Computed properties of Sn2Bi2Te3Se3 (Pm)

Sn2Bi2Te3Se3 was modelled from GeBiTe3 (P21/m) by replacing Ge by Sn, then making a 1 + 1 superlattice of Te and Se (010) planes ({11-20} on the underlying hexagonal axes).

Method
VASP relaxed the cell in r2SCAN+rVV10, with PBE PAW potentials (Se, Sn_d, Te, Bi_d), a 450 eV cutoff, Gaussian smearing of 0.1 eV. That geometry also served for the hybrid HSE06 (VASP) and LDA (GPAW). A copy was also relaxed with rev-vdW-DF2 (VASP).

Computing times, on virtual CPUs of a shared Intel Xeon server
Method | k-points | One run
r2SCAN+rVV10 (VASP) | 7×4×3 | not given
rev-vdW-DF2 (VASP) | 7×4×3 | not given
LDA (GPAW) | 7×4×3 | 4.1 min on 2 CPUs
rSCAN (VASP) | 7×4×3 | not given
MS-B86bl (VASP) | 7×4×3 | not given
HSE06 (VASP) | 8×4×4 | not given
One run is the wall time to compute the 10-atom cell from scratch, at fixed geometry with those k-points, plus any analysis of its bands, orbitals and charges, which differs between methods. HSE06 (VASP) takes its exact exchange from every second k-point along each axis.

HSE06 tends to make a metal's bands too wide and its moments too large, so a GGA is often nearer to measurement. The density of states is a broadened average over interpolated bands, and can be 20% or more from the value at the Fermi level itself.

Structure
Monoclinic, Pm (No. 6), with a = 7.272 Å, b = 4.184 Å, c = 10.304 Å, β = 104.0°
Sn 1b (0.653, 1/2, 0.2082), 1a (0.353, 0, 0.8078)
Se 1b (0.029, 1/2, 0.3380), 1b (0.459, 1/2, 0.6624), 1b (0.246, 1/2, 0.9942)
Te 1a (0.976, 0, 0.6223), 1a (0.547, 0, 0.3799), 1a (0.737, 0, 0.0019)
Bi 1b (0.853, 1/2, 0.7993), 1a (0.148, 0, 0.1859)

Properties
Property | Method and value
Formation energy (eV/atom) | r2SCAN+rVV10 gives −0.303, rev-vdW-DF2 gives −0.278
Volume per atom (Å³) | r2SCAN+rVV10 gives 30.43, rev-vdW-DF2 gives 30.37
Density of states within 0.4 eV of E_F (states/eV per atom) | r2SCAN+rVV10 gives 0.37, HSE06 gives 0.32, rev-vdW-DF2 gives 0.43, LDA gives 0.42

It has no band gap in r2SCAN+rVV10, and the states at the Fermi level are mainly Te p and Se p. It has none in HSE06 either.